Relaxed structures: Cd2SeTe

Biaxial strain was applied to Cd2SeTe in the (001) plane. Positive strain is tensile. The atoms and the rest of the lattice relaxed, so that the only stress is the imposed one.

Cd2SeTe (P-4m2), +1% biaxial strain in the (001) plane, relaxed in PBEsol (VASP):
{"group": "P-4m2", "cell": {"a": 4.503, "c": 6.178}, "sites": [["Cd", "2g", 0, 0.5, 0.2324], ["Se", "1b", 0.5, 0.5, 0], ["Te", "1d", 0, 0, 0.5]]}

Cd2SeTe (P-4m2), +2% biaxial strain in the (001) plane, relaxed in PBEsol (VASP):
{"group": "P-4m2", "cell": {"a": 4.547, "c": 6.086}, "sites": [["Cd", "2g", 0, 0.5, 0.2321], ["Se", "1b", 0.5, 0.5, 0], ["Te", "1d", 0, 0, 0.5]]}

Cd2SeTe (P-4m2), +3% biaxial strain in the (001) plane, relaxed in PBEsol (VASP):
{"group": "P-4m2", "cell": {"a": 4.592, "c": 5.993}, "sites": [["Cd", "2g", 0, 0.5, 0.2318], ["Se", "1b", 0.5, 0.5, 0], ["Te", "1d", 0, 0, 0.5]]}

Cd2SeTe (P-4m2), +3% biaxial strain in the (001) plane, other dimensions held, relaxed in PBEsol (VASP):
{"group": "P-4m2", "cell": {"a": 4.592, "c": 6.269}, "sites": [["Cd", "2g", 0, 0.5, 0.233], ["Se", "1b", 0.5, 0.5, 0], ["Te", "1d", 0, 0, 0.5]]}
